Relaxed structures: VCl3

In a sheet of VCl3, every Cl atom was replaced by F, Br or I. Each began in the structure of VCl3, and the atoms and the in-plane lattice relaxed within its symmetry.

A sheet of VCl3, spin-polarized, relaxed in LDA+U (VASP):
8
Lattice="5.9549 0 0 -2.9774 5.1571 0 0 0 15.7649" pbc="T T F"
Cl 2.057 0 6.537
Cl -1.028 1.781 6.537
Cl 1.949 3.376 6.537
V 2.977 1.719 7.882
V 0 3.438 7.882
Cl 3.898 0 9.228
Cl 1.028 1.781 9.228
Cl -1.949 3.376 9.228

A sheet of VF3, spin-polarized, relaxed in r2SCAN (VASP):
8
Lattice="5.3343 0 0 -2.6671 4.6196 0 0 0 15.1587" pbc="T T F"
F 2.058 0 6.552
F -1.029 1.782 6.552
F 1.638 2.838 6.552
V 2.667 1.54 7.579
V 0 3.08 7.579
F 3.277 0 8.607
F 1.029 1.782 8.607
F -1.638 2.838 8.607

A sheet of VF3, spin-polarized, relaxed in PBEsol (Quantum ESPRESSO):
8
Lattice="5.3014 0 0 -2.6507 4.5912 0 0 0 15.1587" pbc="T T F"
F 2.039 0 6.559
F -1.019 1.765 6.559
F 1.631 2.826 6.559
V 2.651 1.53 7.579
V 0 3.061 7.579
F 3.263 0 8.599
F 1.019 1.765 8.599
F -1.631 2.826 8.599

A sheet of VBr3, spin-polarized, relaxed in r2SCAN (VASP):
8
Lattice="6.5582 0 0 -3.2791 5.6796 0 0 0 15.8844" pbc="T T F"
Br 2.433 0 6.483
Br -1.217 2.107 6.483
Br 2.063 3.573 6.483
V 3.279 1.893 7.942
V 0 3.786 7.942
Br 4.125 0 9.401
Br 1.217 2.107 9.401
Br -2.063 3.573 9.401

A sheet of VI3, spin-polarized, relaxed in r2SCAN (VASP):
8
Lattice="7.1067 0 0 -3.5534 6.1546 0 0 0 16.1609" pbc="T T F"
I 2.616 0 6.488
I -1.308 2.266 6.488
I 2.245 3.889 6.488
V 3.553 2.052 8.08
V 0 4.103 8.08
I 4.491 0 9.673
I 1.308 2.266 9.673
I -2.245 3.889 9.673

A sheet of VI3, spin-polarized, relaxed in PBEsol (Quantum ESPRESSO):
8
Lattice="6.8699 0 0 -3.435 5.9495 0 0 0 16.1609" pbc="T T F"
I 2.448 0 6.514
I -1.224 2.12 6.514
I 2.211 3.829 6.514
V 3.435 1.983 8.08
V 0 3.966 8.08
I 4.422 0 9.647
I 1.224 2.12 9.647
I -2.211 3.829 9.647

A sheet of VBr3, held on the lattice of VCl3, spin-polarized, relaxed in r2SCAN (VASP):
8
Lattice="6.045 0 0 -3.0225 5.2351 0 0 0 15.7649" pbc="T T F"
Br 2.037 0 6.374
Br -1.019 1.764 6.374
Br 2.004 3.471 6.374
V 3.023 1.745 7.882
V 0 3.49 7.882
Br 4.008 0 9.391
Br 1.019 1.764 9.391
Br -2.004 3.471 9.391

A sheet of VBr3, held on the lattice of VCl3, spin-polarized, relaxed in PBEsol (Quantum ESPRESSO):
8
Lattice="5.9175 0 0 -2.9587 5.1247 0 0 0 15.7649" pbc="T T F"
Br 1.976 0 6.38
Br -0.988 1.712 6.38
Br 1.971 3.413 6.38
V 2.959 1.708 7.882
V 0 3.416 7.882
Br 3.941 0 9.385
Br 0.988 1.712 9.385
Br -1.971 3.413 9.385
